Relaxed structures: YRu2Zn2C

In YRu2Zn2C, every Zn atom was replaced by Cu, Ga or In. Each began in the structure of YRu2Zn2C, and the atoms and the lattice relaxed within its symmetry.

YRu2Zn2C (P4/mmm), relaxed in optPBE-vdW (VASP):
{"group": "P4/mmm", "cell": {"a": 4.104, "c": 5.481}, "sites": [["C", "1b", 0, 0, 0.5], ["Ru", "2e", 0, 0.5, 0.5], ["Y", "1a", 0, 0, 0], ["Zn", "2h", 0.5, 0.5, 0.2164]]}

YRu2Zn2C (P4/mmm), relaxed in r2SCAN+SOC (our DFT code):
{"group": "P4/mmm", "cell": {"a": 4.071, "c": 5.415}, "sites": [["C", "1b", 0, 0, 0.5], ["Ru", "2e", 0, 0.5, 0.5], ["Y", "1a", 0, 0, 0], ["Zn", "2h", 0.5, 0.5, 0.2179]]}

YRu2Cu2C (P4/mmm), relaxed in PBEsol (our DFT code):
{"group": "P4/mmm", "cell": {"a": 4.036, "c": 5.218}, "sites": [["C", "1b", 0, 0, 0.5], ["Cu", "2h", 0.5, 0.5, 0.2178], ["Ru", "2e", 0, 0.5, 0.5], ["Y", "1a", 0, 0, 0]]}

YRu2Cu2C (P4/mmm), relaxed in optPBE-vdW (VASP):
{"group": "P4/mmm", "cell": {"a": 4.094, "c": 5.311}, "sites": [["C", "1b", 0, 0, 0.5], ["Cu", "2h", 0.5, 0.5, 0.2166], ["Ru", "2e", 0, 0.5, 0.5], ["Y", "1a", 0, 0, 0]]}

YRu2Cu2C (P4/mmm), relaxed in r2SCAN+SOC (our DFT code):
{"group": "P4/mmm", "cell": {"a": 4.063, "c": 5.238}, "sites": [["C", "1b", 0, 0, 0.5], ["Cu", "2h", 0.5, 0.5, 0.2183], ["Ru", "2e", 0, 0.5, 0.5], ["Y", "1a", 0, 0, 0]]}

YRu2Cu2C (P4/mmm), relaxed in HSE06 (our DFT code):
{"group": "P4/mmm", "cell": {"a": 4.06, "c": 5.231}, "sites": [["C", "1b", 0, 0, 0.5], ["Cu", "2h", 0.5, 0.5, 0.2204], ["Ru", "2e", 0, 0.5, 0.5], ["Y", "1a", 0, 0, 0]]}

YRu2Ga2C (P4/mmm), relaxed in optPBE-vdW (VASP):
{"group": "P4/mmm", "cell": {"a": 4.106, "c": 5.559}, "sites": [["C", "1b", 0, 0, 0.5], ["Ga", "2h", 0.5, 0.5, 0.2179], ["Ru", "2e", 0, 0.5, 0.5], ["Y", "1a", 0, 0, 0]]}

YRu2Ga2C (P4/mmm), relaxed in r2SCAN+SOC (our DFT code):
{"group": "P4/mmm", "cell": {"a": 4.074, "c": 5.508}, "sites": [["C", "1b", 0, 0, 0.5], ["Ga", "2h", 0.5, 0.5, 0.2191], ["Ru", "2e", 0, 0.5, 0.5], ["Y", "1a", 0, 0, 0]]}

YRu2In2C (P4/mmm), unstable to distortion according to a learned potential, relaxed in PBEsol (our DFT code):
{"group": "P4/mmm", "cell": {"a": 4.111, "c": 6.123}, "sites": [["C", "1b", 0, 0, 0.5], ["In", "2h", 0.5, 0.5, 0.22], ["Ru", "2e", 0, 0.5, 0.5], ["Y", "1a", 0, 0, 0]]}

YRu2In2C (P4/mmm), unstable to distortion according to a learned potential, relaxed in optPBE-vdW (VASP):
{"group": "P4/mmm", "cell": {"a": 4.168, "c": 6.246}, "sites": [["C", "1b", 0, 0, 0.5], ["In", "2h", 0.5, 0.5, 0.2202], ["Ru", "2e", 0, 0.5, 0.5], ["Y", "1a", 0, 0, 0]]}

YRu2In2C (P4/mmm), unstable to distortion according to a learned potential, relaxed in r2SCAN+SOC (our DFT code):
{"group": "P4/mmm", "cell": {"a": 4.139, "c": 6.167}, "sites": [["C", "1b", 0, 0, 0.5], ["In", "2h", 0.5, 0.5, 0.2214], ["Ru", "2e", 0, 0.5, 0.5], ["Y", "1a", 0, 0, 0]]}

YRu2In2C (P4/mmm), unstable to distortion according to a learned potential, relaxed in HSE06 (our DFT code):
{"group": "P4/mmm", "cell": {"a": 4.122, "c": 6.162}, "sites": [["C", "1b", 0, 0, 0.5], ["In", "2h", 0.5, 0.5, 0.2228], ["Ru", "2e", 0, 0.5, 0.5], ["Y", "1a", 0, 0, 0]]}

YRu2Cu2C (P4/mmm), held on the lattice of YRu2Zn2C, relaxed in r2SCAN (our DFT code):
{"group": "P4/mmm", "cell": {"a": 4.071, "c": 5.414}, "sites": [["C", "1b", 0, 0, 0.5], ["Cu", "2h", 0.5, 0.5, 0.2166], ["Ru", "2e", 0, 0.5, 0.5], ["Y", "1a", 0, 0, 0]]}

YRu2Cu2C (P4/mmm), held on the lattice of YRu2Zn2C, relaxed in PBEsol (our DFT code):
{"group": "P4/mmm", "cell": {"a": 4.044, "c": 5.389}, "sites": [["C", "1b", 0, 0, 0.5], ["Cu", "2h", 0.5, 0.5, 0.2159], ["Ru", "2e", 0, 0.5, 0.5], ["Y", "1a", 0, 0, 0]]}

YRu2Cu2C (P4/mmm), held on the lattice of YRu2Zn2C, relaxed in optPBE-vdW (VASP):
{"group": "P4/mmm", "cell": {"a": 4.104, "c": 5.481}, "sites": [["C", "1b", 0, 0, 0.5], ["Cu", "2h", 0.5, 0.5, 0.2148], ["Ru", "2e", 0, 0.5, 0.5], ["Y", "1a", 0, 0, 0]]}

YRu2Cu2C (P4/mmm), held on the lattice of YRu2Zn2C, relaxed in r2SCAN+SOC (our DFT code):
{"group": "P4/mmm", "cell": {"a": 4.071, "c": 5.415}, "sites": [["C", "1b", 0, 0, 0.5], ["Cu", "2h", 0.5, 0.5, 0.2164], ["Ru", "2e", 0, 0.5, 0.5], ["Y", "1a", 0, 0, 0]]}

YRu2Cu2C (P4/mmm), held on the lattice of YRu2Zn2C, relaxed in HSE06 (our DFT code):
{"group": "P4/mmm", "cell": {"a": 4.058, "c": 5.444}, "sites": [["C", "1b", 0, 0, 0.5], ["Cu", "2h", 0.5, 0.5, 0.2189], ["Ru", "2e", 0, 0.5, 0.5], ["Y", "1a", 0, 0, 0]]}
